Monoclinic Li2YAlSe2S2 from first principles

Li2YAlSe2S2 was modelled from Li2InAlSe4 (I-42m) by replacing 50% of the Se by S in an ordered pattern, then replacing In by Y.

Method
Structure relaxed by HSE06 in a DFT program. Relaxed separately: r2SCAN, the machine-learned potential MACE-MPA-0 and the hybrid r2SCAN0.

Computing times, on virtual CPUs of a shared Intel Xeon server
Method | k-points | One run
HSE06 | 3×3×3 | 3 min on 1 CPU
r2SCAN | 7×7×7 | 3.4 min on 2 CPUs
r2SCAN0 | 3×3×3 | 3.9 min on 1 CPU
MACE-MPA-0 | n/a | under 1 s on 1 CPU
One run is the wall time to compute the 8-atom cell from scratch, at fixed geometry with those k-points, plus any analysis of its bands, orbitals and charges, which differs between methods. Semilocal runs correct the energies, forces and stresses of HSE06 and r2SCAN0 for a coarse k-mesh, and a single run's time leaves them out.

The r2SCAN0 k-mesh misses a band edge, which was reached by a step of 0.10 eV along the r2SCAN bands. The formation energy's elemental references include the S8 molecule. r2SCAN0 is a global hybrid on r2SCAN. r2SCAN0 typically makes a semiconductor's gap 0.7 eV too wide. The HSE06 k-mesh is coarse, which can put its gap about 0.05 eV off.

Structure
Monoclinic, C2 (No. 5), with a = 12.514 Å, b = 5.830 Å, c = 5.849 Å, β = 116.4°
Li 4c (0.2501, 0.003, 0.729)
Al 2b (0, 0.489, 1/2)
S 4c (0.1233, 0.273, 0.400)
Se 4c (0.3712, 0.221, 0.146)
Y 2a (0, 0.017, 0)

Li has 2 S at 2.44 and 2 Se at 2.56 to 2.57 Å; Y has 2 S at 2.62 and 2 Se at 2.74 Å; Al has 2 S at 2.26 and 2 Se at 2.40 Å.

Properties
Band gap (eV): HSE06 gives 3.76, r2SCAN gives 3.14, r2SCAN0 gives 4.73
Formation energy (eV/atom): HSE06 gives −1.543, r2SCAN gives −1.593, MACE-MPA-0 gives −1.370
Volume per atom (Å³): HSE06 gives 23.88, r2SCAN gives 23.88, MACE-MPA-0 gives 24.45, r2SCAN0 gives 23.68
Bulk modulus (GPa): MACE-MPA-0 gives 33
Harmonic-mean electron mass (m_e): r2SCAN gives 0.840
Harmonic-mean hole mass (m_e): r2SCAN gives 1.38
Shear modulus (GPa): MACE-MPA-0 gives 12

In HSE06 the gap is indirect.

Stability
At 0 K, HSE06 finds no imaginary vibration at the zone centre.